Triclinic In3Ga3SeS2Te3 from first principles

This crystal was modelled from InGaSeTe (Cm; itself made from InSe by substitution) by replacing 66.7% of the Se by S in an ordered pattern.

How was it computed?
Our DFT code relaxed the cell in r2SCAN+D3(BJ), with our DFT code's soft PAW datasets, plane waves to 500 eV, Gaussian smearing of 0.02 eV. A copy was also relaxed with the hybrid HSE06+D3 (VASP).

Computing times, on virtual CPUs of a shared AMD EPYC server
Method | k-points | One run
r2SCAN+D3(BJ) (our DFT code) | 4×4×3 | 2.6 min on 1 CPU
HSE06+D3 (VASP) | 2×2×2 | not given
One run is the wall time to compute the 12-atom cell from scratch, at fixed geometry with those k-points, plus any analysis of its bands, orbitals and charges, which differs between methods. Semilocal runs correct the energies, forces and stresses of HSE06+D3 (VASP) for a coarse k-mesh, and a single run's time leaves them out.

Spin-orbit coupling is left out of the properties listed below, though the crystal holds Te. The formation energy's elemental references include the S8 molecule. HSE06+D3 (VASP): In tests on layered crystals, this functional mostly had a layer's own lattice within 1%, but put the layers 2 to 3% too far apart. The HSE06+D3 k-mesh is coarse, which can put its gap about 0.1 eV off.

Where are the atoms?
The crystal is triclinic (P1). Its primitive cell in POSCAR format:
In3Ga3SeS2Te3
1.0
-1.6002 -4.0408 5.183
3.8429 2.0162 5.1999
-5.4458 6.0595 -0.0234
Ga S Se In Te
3 2 1 3 3
Direct
0.5248 0.4393 0.2013
0.8527 0.1117 0.8684
0.1896 0.7761 0.5324
0.8678 0.4128 0.7705
0.1973 0.0834 0.4402
0.5482 0.7635 0.1121
0.1424 0.9288 0.1252
0.4843 0.5933 0.7857
0.8123 0.2519 0.4572
0.7963 0.8746 0.5736
0.129 0.545 0.2346
0.4554 0.2194 0.8987

What does the calculation predict?
Property | r2SCAN+D3(BJ) | HSE06+D3
Band gap (eV) | 0.85 | 1.31
Formation energy (eV/atom) | −0.519 | n/a
Volume per atom (Å³) | 28.51 | 29.67

In r2SCAN+D3(BJ) the gap is indirect. Local-orbital LDA in the program CP2K disagrees on the band gap, giving 0.26 eV. rVV10 in our DFT code disagrees on the band gap, giving 0.26 eV. The machine-learned potential PET-OMAD-S+D3(BJ) has no result, as it relaxes the crystal to another structure.

What is known of its stability?
At 0 K, r2SCAN+D3(BJ) finds no imaginary vibration at the zone centre.